Relaxed structures: Ga2AlBSb4

One point defect at a time was put into Ga2AlBSb4: Ga vacancy (site 2 of 2); Sb interstitial. The perfect cell has 32 atoms. Its lattice was held, and the atoms relaxed.

A neutral Ga vacancy (site 2 of 2) in Ga2AlBSb4 (R3m), 32-atom cell, relaxed in PBEsol (VASP):
{"group": "R3m", "cell": {"a": 8.353, "c": 41.356}, "sites": [["Al", "3a", 0, 0, 0.7493], ["Al", "9b", 0.0211, 0.5106, 0.749], ["B", "3a", 0, 0, 0.252], ["B", "9b", 0.1682, 0.3365, 0.5861], ["Ga", "3a", 0, 0, 0.5057], ["Ga", "9b", 0.1672, 0.3343, 0.8381], ["Ga", "9b", 0.1716, 0.3431, 0.3287], ["Sb", "3a", 0, 0, 0.0493], ["Sb", "3a", 0, 0, 0.3073], ["Sb", "3a", 0, 0, 0.5705], ["Sb", "3a", 0, 0, 0.8142], ["Sb", "9b", 0, 0.5, 0.5688], ["Sb", "9b", 0.0052, 0.5026, 0.0596], ["Sb", "9b", 0.1669, 0.3339, 0.1473], ["Sb", "9b", 0.1864, 0.3728, 0.6411]]}

A neutral Sb interstitial in Ga2AlBSb4 (R3m), 32-atom cell, relaxed in PBEsol (VASP):
33
Lattice="8.3527 0 0 4.1764 -7.2337 0 -4.1764 2.4112 -13.7855" pbc="T T T"
Ga 2.056 -1.247 -13.743
Ga 0.118 -4.827 -13.608
Ga 6.274 -1.234 -13.607
Ga 0.011 2.371 -13.559
Sb 1.265 -1.808 -11.291
Sb 8.594 -4.755 -10.955
Sb 6.201 -1.225 -10.964
Sb 4.165 -4.854 -10.927
B 2.192 -3.679 -10.266
B 6.31 -3.618 -10.316
B -0.276 -0.069 -10.298
Sb 2.472 0.361 -10.194
B 4.669 0.21 -10.137
Sb 6.331 -3.701 -8.045
Sb 2.235 -3.425 -8.012
Sb -0.011 -0.052 -8.01
Sb 4.603 0.16 -7.869
Ga 2.222 1.074 -7.195
Ga 4.381 -2.301 -7.07
Ga 0.021 -2.465 -7.041
Ga 2.393 -5.751 -6.877
Sb 6.319 -6.053 -4.519
Sb 4.27 -2.397 -4.446
Sb 8.417 -2.423 -4.416
Sb 10.482 -6.016 -4.319
Al 4.258 -4.828 -3.507
Al 2.166 -1.203 -3.475
Al 8.347 -4.832 -3.419
Al 6.345 -1.218 -3.385
Sb 4.146 -4.864 -0.89
Sb 8.365 -4.871 -0.761
Sb 2.153 -1.254 -0.825
Sb 6.325 -1.186 -0.705
